Orthorhombic NbVMo2 from first principles

NbVMo2 was derived from NbWMo2 (Imm2; itself made from Mo by substitution) by replacing W by V.

The DFT code relaxed the cell in r2SCAN, with the DFT code's soft PAW datasets, plane waves to 500 eV, Gaussian smearing of 0.1 eV. A copy was also relaxed with the hybrid HSE06.

Computing times, on virtual CPUs of a shared AMD EPYC server
Method | k-points | One run
r2SCAN | 12×12×12 | 2 min on 1 CPU
r2SCAN+SOC | 12×12×12 | 1.9 min on 2 CPUs
HSE06 | 10×10×10 | 70 s on 6 CPUs
HSE12s | 10×10×10 | 85 s on 6 CPUs
One run is the wall time to compute the 4-atom cell from scratch, at fixed geometry with those k-points, plus any analysis of its bands, orbitals and charges, which differs between methods.

The plasma energy is the unscreened one, from the bands' slopes on the Fermi surface, which was sampled on a fine grid of its own, and not on the k-mesh. It is not the plasmon's energy, which is shifted by transitions between bands. Among metals that have been measured, Drude fits to optical data mostly come within 10% of such values for simple and noble metals. They are up to about 40% lower for transition metals and their compounds, and lower still for strongly correlated ones. The mean over directions is a root mean square. The resistivity is only the part that phonons cause in a perfect, ordered crystal, by the Boltzmann equation with harmonic phonons and no thermal expansion. In tests, half of 74 compounds measured 1.1 to 2 times r2SCAN's value, or 1.2 to 2.1 times PBEsol's, in part from their defects. A quarter measured more, carbides often several times as much, and a few about a third less than was computed. The mean over directions is the inverse of the mean conductivity, and is near a polycrystal's value. HSE06 tends to make a metal's bands too wide and its moments too large, so a GGA is often nearer to measurement.

The crystal is orthorhombic (Imm2). Its primitive cell in extended XYZ format, in Å:
4
Lattice="-3.1482 0 0 0 4.4135 0 1.5741 -2.2067 -4.4813" pbc="T T T"
Nb -1.574 2.207 -4.468
Mo -1.574 2.207 -0.009
Mo 0 2.207 -2.197
V -1.574 0 -2.288

Property | r2SCAN | HSE06
Formation energy (eV/atom) | −0.098 | −0.106
Volume per atom (Å³) | 15.57 | 15.35
Resistivity from phonons at 300 K (mean over directions), in μΩ cm | 7.6 | n/a
Drude plasma energy (mean over directions), in eV | 6.61 | n/a

It has no band gap in r2SCAN, and the states at the Fermi level are mainly V d and Mo d. It has none in HSE06 or HSE12s either.

At 0 K, r2SCAN finds no imaginary vibration in a supercell of 256 atoms.